ScAgCl4 (P2/m)

This crystal was built from ScAgI4 (P2/m; itself made from CaI2 by substitution) by replacing I by Cl.

How was it computed?
Structure relaxed by PBE+D3(BJ) in the program VASP. Relaxed separately: the machine-learned potential PET-OMat-S+D3(BJ).

Computing times, on virtual CPUs of a shared server
Method | k-points | One run
PBE+D3(BJ) (VASP) | 4×7×4 | 89 s on 1 CPU
PET-OMat-S+D3(BJ) | n/a | under 1 s on 1 CPU
One run is the wall time to compute the 6-atom cell from scratch, at fixed geometry with those k-points, plus any analysis of its bands, orbitals and charges, which differs between methods.

What does the calculation predict?
Property | PBE+D3(BJ) | PET-OMat-S+D3(BJ)
Band gap (eV) | 1.75 | n/a
Formation energy (eV/atom) | −1.614 | −1.778
Volume per atom (Å³) | 24.66 | 24.62
Mean static permittivity | 8.6 | n/a
Bulk modulus (GPa) | 17 | 15
Mean electronic permittivity | 3.76 | n/a
Shear modulus (GPa) | 6 | 6
Highest TO phonon at Γ (cm⁻¹) | 314 | 316

In PBE+D3(BJ) the gap is nearly direct; the valence edge is mainly Ag d and Cl p; the conduction edge is mainly Sc d.

What is known of its stability?
At 0 K, PBE+D3(BJ) finds no imaginary vibration at the zone centre.

Where are the atoms?
data_ScAgCl4
_symmetry_space_group_name_H-M 'P2/m'
_symmetry_Int_Tables_number 10
_cell_length_a 5.793
_cell_length_b 3.729
_cell_length_c 6.855
_cell_angle_alpha 90
_cell_angle_beta 92.27
_cell_angle_gamma 90
loop_
_atom_site_label
_atom_site_fract_x
_atom_site_fract_y
_atom_site_fract_z
Sc1 0 0 0
Ag1 0 0.5 0.5
Cl1 0.2336 0 0.7068
Cl2 0.2515 0.5 0.14

Sc has 6 Cl at 2.47 to 2.53 Å; Ag has 6 Cl at 2.68 to 2.92 Å.